Relaxed structures: Co20Al3B6

In Co20Al3B6, one B atom in 6 was replaced by N or S. All runs used one cell of 29 atoms, in which the atoms and the lattice relaxed.

Co20Al3B6 (Fm-3m), spin-polarized, relaxed in PBEsol:
{"group": "Fm-3m", "cell": {"a": 10.326}, "sites": [["Al", "4a", 0, 0, 0], ["Al", "8c", 0.25, 0.25, 0.25], ["B", "24e", 0, 0, 0.2758], ["Co", "32f", 0.1175, 0.1175, 0.3825], ["Co", "48h", 0, 0.1704, 0.1704]]}

N substituting for B in Co20Al3B6 (Fm-3m), 1 in 6, spin-polarized, relaxed in PBEsol:
{"group": "I4mm", "cell": {"a": 7.284, "c": 10.322}, "sites": [["Al", "2a", 0, 0, 0.0072], ["Al", "4b", 0, 0.5, 0.2475], ["B", "2a", 0, 0, 0.2763], ["B", "8c", 0.2258, 0.2258, 0.499], ["Co", "8c", 0.1665, 0.1665, 0.8299], ["Co", "8c", 0.171, 0.171, 0.172], ["Co", "8d", 0, 0.2312, 0.6176], ["Co", "8d", 0, 0.2361, 0.3824], ["Co", "8d", 0, 0.3411, 0.001], ["N", "2a", 0, 0, 0.7136]]}

S substituting for B in Co20Al3B6 (Fm-3m), 1 in 6, spin-polarized, relaxed in PBEsol:
{"group": "I4mm", "cell": {"a": 7.343, "c": 10.427}, "sites": [["Al", "2a", 0, 0, 0.0011], ["Al", "4b", 0, 0.5, 0.2513], ["B", "2a", 0, 0, 0.2768], ["B", "8c", 0.2243, 0.2243, 0.5004], ["Co", "8c", 0.1683, 0.1683, 0.17], ["Co", "8c", 0.1749, 0.1749, 0.8328], ["Co", "8d", 0, 0.2343, 0.3821], ["Co", "8d", 0, 0.2418, 0.614], ["Co", "8d", 0, 0.3402, 0], ["S", "2a", 0, 0, 0.7227]]}
